Relaxed structures: Rb2PtC2

In Rb2PtC2, every C atom was replaced by Si or Ge. Each began in the structure of Rb2PtC2, and the atoms and the lattice relaxed within its symmetry.

Rb2PtC2 (P-3m1), relaxed in r2SCAN (VASP):
{"group": "P-3m1", "cell": {"a": 5.405, "c": 5.203}, "sites": [["C", "2c", 0, 0, 0.378], ["Pt", "1a", 0, 0, 0], ["Rb", "2d", "1/3", "2/3", 0.2815]]}

Rb2PtC2 (P-3m1), relaxed in AM05 (Quantum ESPRESSO):
{"group": "P-3m1", "cell": {"a": 5.412, "c": 5.197}, "sites": [["C", "2c", 0, 0, 0.3766], ["Pt", "1a", 0, 0, 0], ["Rb", "2d", "1/3", "2/3", 0.2728]]}

Rb2PtSi2 (P-3m1), unstable to distortion according to a learned potential, relaxed in PBEsol (VASP):
{"group": "P-3m1", "cell": {"a": 5.89, "c": 6.61}, "sites": [["Pt", "1a", 0, 0, 0], ["Rb", "2d", "1/3", "2/3", 0.2134], ["Si", "2c", 0, 0, 0.3401]]}

Rb2PtSi2 (P-3m1), unstable to distortion according to a learned potential, relaxed in AM05 (Quantum ESPRESSO):
{"group": "P-3m1", "cell": {"a": 5.977, "c": 6.616}, "sites": [["Pt", "1a", 0, 0, 0], ["Rb", "2d", "1/3", "2/3", 0.2197], ["Si", "2c", 0, 0, 0.3399]]}

Rb2PtGe2 (P-3m1), unstable to distortion according to a learned potential, relaxed in PBEsol (VASP):
{"group": "P-3m1", "cell": {"a": 5.901, "c": 6.8}, "sites": [["Ge", "2c", 0, 0, 0.3391], ["Pt", "1a", 0, 0, 0], ["Rb", "2d", "1/3", "2/3", 0.2037]]}

Rb2PtGe2 (P-3m1), unstable to distortion according to a learned potential, relaxed in AM05 (Quantum ESPRESSO):
{"group": "P-3m1", "cell": {"a": 5.988, "c": 6.799}, "sites": [["Ge", "2c", 0, 0, 0.339], ["Pt", "1a", 0, 0, 0], ["Rb", "2d", "1/3", "2/3", 0.2099]]}
